VW3Ge2Si6 (Cm)

VW3Ge2Si6 was derived from TaW3Ge2Si6 (Cm; itself made from WSi2 by substitution) by replacing Ta by V.

Method
We optimised the atoms and lattice with plane-wave PBEsol in GPAW, keeping the symmetry. For comparison we relaxed it with the machine-learned potential PET-MAD-S 1.6.

Computing times, on virtual CPUs of a shared server
Method | k-points | One run
PBEsol (GPAW) | 8×8×4 | 2.1 min on 6 CPUs
r2SCAN (VASP) | 8×8×4 | not given
PET-MAD-S 1.6 | n/a | under 1 s on 1 CPU
One run is the wall time to compute the 12-atom cell from scratch, at fixed geometry with those k-points, plus any analysis of its bands, orbitals and charges, which differs between methods.

The density of states is a broadened average over interpolated bands, and can be 20% or more from the value at the Fermi level itself.

Structure
{"space_group": "Cm (No. 8)", "abc_angstrom": [7.907, 4.546, 9.096], "angles": [90, 90.06, 90], "sites": [["Si", "2a", 0.3328, 0, 0.003], ["Si", "2a", 0.6653, 0, 0.9999], ["Si", "2a", 0.8361, 0, 0.25], ["Si", "2a", 0.1632, 0, 0.2545], ["Si", "2a", 0.3372, 0, 0.4965], ["Si", "2a", 0.8371, 0, 0.7508], ["Ge", "2a", 0.6684, 0, 0.5002], ["Ge", "2a", 0.1653, 0, 0.7445], ["V", "2a", 0.9994, 0, 0.498], ["W", "2a", 0.9981, 0, 0.0022], ["W", "2a", 0.4986, 0, 0.2475], ["W", "2a", 0.4987, 0, 0.7531]]}

Stability
At 0 K, PET-MAD-S 1.6 finds no imaginary vibration in a supercell of 48 atoms.

Properties
Property | Method and value
Formation energy (eV/atom) | PBEsol gives −0.361, PET-MAD-S 1.6 gives −0.219
Volume per atom (Å³) | PBEsol gives 13.62, PET-MAD-S 1.6 gives 13.56
Bulk modulus (GPa) | PET-MAD-S 1.6 gives 188
Density of states within 0.4 eV of E_F (states/eV per atom) | PBEsol gives 0.26

It has no band gap in PBEsol, and the states at the Fermi level are mainly W d and V d.